Computed properties of Sc4Sb2GeP (P-3m1)

This crystal was modelled from Hf4Sb2AsP (P-3m1) by replacing Hf by Sc, then replacing As by Ge.

Structure relaxed by r2SCAN in a DFT program. Relaxed separately: the hybrid HSE06, PBEsol and the machine-learned potential MACE-MPA-0.

Computing times, on virtual CPUs of a shared Intel Xeon server
Method | k-points | One run
r2SCAN | 11×11×3 | 1.9 min on 1 CPU
PBEsol | 11×11×3 | 1.7 min on 1 CPU
HSE06 | 9×9×3 | 3.5 min on 6 CPUs
HISS | 9×9×3 | 4.7 min on 6 CPUs
MACE-MPA-0 | n/a | under 1 s on 1 CPU
One run is the wall time to compute the 8-atom cell from scratch, at fixed geometry with those k-points, plus any analysis of its bands, orbitals and charges, which differs between methods.

The formation energy's elemental references include orthorhombic P. HSE06 tends to make a metal's bands too wide and its moments too large, so a GGA is often nearer to measurement. The density of states is a broadened average over interpolated bands, and can be 20% or more from the value at the Fermi level itself.

The crystal is trigonal (P-3m1). Its primitive cell in POSCAR format:
Sc4Sb2GeP
1.0
3.9119 0 0
-1.956 3.3878 0
0 0 13.628
P Ge Sb Sc
1 1 2 4
Direct
0 0 0.5
0 0 0
0.3333 0.6667 0.7454
0.6667 0.3333 0.2546
0.3333 0.6667 0.1153
0.6667 0.3333 0.8847
0.3333 0.6667 0.3933
0.6667 0.3333 0.6067

At 0 K, PBEsol finds no imaginary vibration at the zone centre.

Property | Method and value
Formation energy (eV/atom) | r2SCAN gives −1.149, HSE06 gives −1.141, PBEsol gives −1.037, MACE-MPA-0 gives −0.977
Volume per atom (Å³) | r2SCAN gives 22.58, HSE06 gives 22.49, PBEsol gives 21.66, MACE-MPA-0 gives 22.44
Bulk modulus (GPa) | r2SCAN gives 79, PBEsol gives 81, MACE-MPA-0 gives 69
Density of states at E_F (states/eV per atom) | r2SCAN gives 0.35, HSE06 gives 0.28, PBEsol gives 0.34
Shear modulus (GPa) | r2SCAN gives 37, PBEsol gives 37, MACE-MPA-0 gives 31
Debye temperature from elasticity (K) | r2SCAN gives 325, PBEsol gives 324, MACE-MPA-0 gives 295
Highest phonon at Γ (cm⁻¹) | PBEsol gives 314, MACE-MPA-0 gives 297

It has no band gap in r2SCAN, and the states at the Fermi level are mainly Sc d and Sb p. It has none in HSE06 or HISS either.